Relaxed structures: Ti2PtNiSi4

Biaxial strain was applied to Ti2PtNiSi4 in the (001) plane. Positive strain is tensile. Indices refer to the conventional cell of the ordered crystal (Pm). The atoms and the rest of the lattice relaxed, so that the only stress is the imposed one.

Ti2PtNiSi4 (Pm), -1.6% biaxial strain in the (001) plane, relaxed in PBE (GPAW):
{"group": "Pm", "cell": {"a": 5.33, "b": 3.607, "c": 6.119, "beta": 90.61}, "sites": [["Ni", "1a", 0.3103, 0, 0.496], ["Pt", "1b", 0.6907, 0.5, 0.5071], ["Si", "1a", 0.6417, 0, 0.2356], ["Si", "1a", 0.9373, 0, 0.6782], ["Si", "1b", 0.1003, 0.5, 0.329], ["Si", "1b", 0.3284, 0.5, 0.7537], ["Ti", "1a", 0.214, 0, 0.0279], ["Ti", "1b", 0.7772, 0.5, 0.9725]]}

Ti2PtNiSi4 (Pm), -0.8% biaxial strain in the (001) plane, relaxed in PBE (GPAW):
{"group": "Pm", "cell": {"a": 5.374, "b": 3.636, "c": 6.062, "beta": 90.61}, "sites": [["Ni", "1a", 0.3104, 0, 0.4977], ["Pt", "1b", 0.6908, 0.5, 0.5057], ["Si", "1a", 0.6392, 0, 0.2344], ["Si", "1a", 0.936, 0, 0.6758], ["Si", "1b", 0.1009, 0.5, 0.3311], ["Si", "1b", 0.3304, 0.5, 0.7545], ["Ti", "1a", 0.2124, 0, 0.0273], ["Ti", "1b", 0.78, 0.5, 0.9735]]}

Ti2PtNiSi4 (Pm), +0.8% biaxial strain in the (001) plane, relaxed in PBE (GPAW):
{"group": "Pm", "cell": {"a": 5.46, "b": 3.695, "c": 5.964, "beta": 90.49}, "sites": [["Ni", "1a", 0.3097, 0, 0.5003], ["Pt", "1b", 0.6919, 0.5, 0.5037], ["Si", "1a", 0.6341, 0, 0.2327], ["Si", "1a", 0.9334, 0, 0.6718], ["Si", "1b", 0.1023, 0.5, 0.3344], ["Si", "1b", 0.3345, 0.5, 0.7556], ["Ti", "1a", 0.2095, 0, 0.0263], ["Ti", "1b", 0.7847, 0.5, 0.9754]]}

Ti2PtNiSi4 (Pm), +1.6% biaxial strain in the (001) plane, relaxed in PBE (GPAW):
{"group": "Pm", "cell": {"a": 5.504, "b": 3.724, "c": 5.919, "beta": 90.42}, "sites": [["Ni", "1a", 0.3091, 0, 0.5015], ["Pt", "1b", 0.6928, 0.5, 0.5028], ["Si", "1a", 0.6314, 0, 0.2318], ["Si", "1a", 0.9321, 0, 0.67], ["Si", "1b", 0.1031, 0.5, 0.3358], ["Si", "1b", 0.3365, 0.5, 0.756], ["Ti", "1a", 0.2081, 0, 0.0258], ["Ti", "1b", 0.7868, 0.5, 0.9763]]}

Ti2PtNiSi4 (Pm), +1.6% biaxial strain in the (001) plane, other dimensions held, relaxed in PBE (GPAW):
{"group": "Pm", "cell": {"a": 5.504, "b": 3.724, "c": 6.011, "beta": 90.57}, "sites": [["Ni", "1a", 0.3085, 0, 0.5003], ["Pt", "1b", 0.6934, 0.5, 0.504], ["Si", "1a", 0.6323, 0, 0.2343], ["Si", "1a", 0.9331, 0, 0.6716], ["Si", "1b", 0.1021, 0.5, 0.3344], ["Si", "1b", 0.3363, 0.5, 0.7539], ["Ti", "1a", 0.21, 0, 0.0251], ["Ti", "1b", 0.7843, 0.5, 0.9764]]}
